Relaxed structures: Pd2InAl

In Pd2InAl, every Al atom was replaced by Mg or Ga. Each began in the structure of Pd2InAl, and the atoms and the lattice relaxed within its symmetry.

Pd2InAl (Fm-3m), relaxed in SCAN (VASP):
{"group": "Fm-3m", "cell": {"a": 6.302}, "sites": [["Al", "4b", 0, 0, 0.5], ["In", "4a", 0, 0, 0], ["Pd", "8c", 0.25, 0.25, 0.25]]}

Pd2InAl (Fm-3m), relaxed in rev-vdW-DF2 (CP2K):
{"group": "Fm-3m", "cell": {"a": 6.389}, "sites": [["Al", "4b", 0, 0, 0.5], ["In", "4a", 0, 0, 0], ["Pd", "8c", 0.25, 0.25, 0.25]]}

Pd2InMg (Fm-3m), relaxed in r2SCAN (our DFT code):
{"group": "Fm-3m", "cell": {"a": 6.426}, "sites": [["In", "4a", 0, 0, 0], ["Mg", "4b", 0, 0, 0.5], ["Pd", "8c", 0.25, 0.25, 0.25]]}

Pd2InMg (Fm-3m), relaxed in PBEsol (our DFT code):
{"group": "Fm-3m", "cell": {"a": 6.393}, "sites": [["In", "4a", 0, 0, 0], ["Mg", "4b", 0, 0, 0.5], ["Pd", "8c", 0.25, 0.25, 0.25]]}

Pd2InMg (Fm-3m), relaxed in LDA (GPAW):
{"group": "Fm-3m", "cell": {"a": 6.322}, "sites": [["In", "4a", 0, 0, 0], ["Mg", "4b", 0, 0, 0.5], ["Pd", "8c", 0.25, 0.25, 0.25]]}

Pd2InMg (Fm-3m), relaxed in SCAN (VASP):
{"group": "Fm-3m", "cell": {"a": 6.387}, "sites": [["In", "4a", 0, 0, 0], ["Mg", "4b", 0, 0, 0.5], ["Pd", "8c", 0.25, 0.25, 0.25]]}

Pd2InMg (Fm-3m), relaxed in rev-vdW-DF2 (CP2K):
{"group": "Fm-3m", "cell": {"a": 6.47}, "sites": [["In", "4a", 0, 0, 0], ["Mg", "4b", 0, 0, 0.5], ["Pd", "8c", 0.25, 0.25, 0.25]]}

Pd2InGa (Fm-3m), unstable to distortion according to a learned potential, relaxed in PBEsol (our DFT code):
{"group": "Fm-3m", "cell": {"a": 6.333}, "sites": [["Ga", "4b", 0, 0, 0.5], ["In", "4a", 0, 0, 0], ["Pd", "8c", 0.25, 0.25, 0.25]]}

Pd2InGa (Fm-3m), unstable to distortion according to a learned potential, relaxed in LDA (GPAW):
{"group": "Fm-3m", "cell": {"a": 6.268}, "sites": [["Ga", "4b", 0, 0, 0.5], ["In", "4a", 0, 0, 0], ["Pd", "8c", 0.25, 0.25, 0.25]]}

Pd2InGa (Fm-3m), unstable to distortion according to a learned potential, relaxed in SCAN (VASP):
{"group": "Fm-3m", "cell": {"a": 6.335}, "sites": [["Ga", "4b", 0, 0, 0.5], ["In", "4a", 0, 0, 0], ["Pd", "8c", 0.25, 0.25, 0.25]]}

Pd2InGa (Fm-3m), unstable to distortion according to a learned potential, relaxed in rev-vdW-DF2 (CP2K):
{"group": "Fm-3m", "cell": {"a": 6.432}, "sites": [["Ga", "4b", 0, 0, 0.5], ["In", "4a", 0, 0, 0], ["Pd", "8c", 0.25, 0.25, 0.25]]}

Pd2InGa (Fm-3m), held on the lattice of Pd2InAl, relaxed in r2SCAN (our DFT code):
{"group": "Fm-3m", "cell": {"a": 6.336}, "sites": [["Ga", "4b", 0, 0, 0.5], ["In", "4a", 0, 0, 0], ["Pd", "8c", 0.25, 0.25, 0.25]]}

Pd2InGa (Fm-3m), held on the lattice of Pd2InAl, relaxed in PBEsol (our DFT code):
{"group": "Fm-3m", "cell": {"a": 6.308}, "sites": [["Ga", "4b", 0, 0, 0.5], ["In", "4a", 0, 0, 0], ["Pd", "8c", 0.25, 0.25, 0.25]]}

Pd2InGa (Fm-3m), held on the lattice of Pd2InAl, relaxed in LDA (GPAW):
{"group": "Fm-3m", "cell": {"a": 6.251}, "sites": [["Ga", "4b", 0, 0, 0.5], ["In", "4a", 0, 0, 0], ["Pd", "8c", 0.25, 0.25, 0.25]]}

Pd2InGa (Fm-3m), held on the lattice of Pd2InAl, relaxed in SCAN (VASP):
{"group": "Fm-3m", "cell": {"a": 6.302}, "sites": [["Ga", "4b", 0, 0, 0.5], ["In", "4a", 0, 0, 0], ["Pd", "8c", 0.25, 0.25, 0.25]]}

Pd2InGa (Fm-3m), held on the lattice of Pd2InAl, relaxed in rev-vdW-DF2 (CP2K):
{"group": "Fm-3m", "cell": {"a": 6.389}, "sites": [["Ga", "4b", 0, 0, 0.5], ["In", "4a", 0, 0, 0], ["Pd", "8c", 0.25, 0.25, 0.25]]}
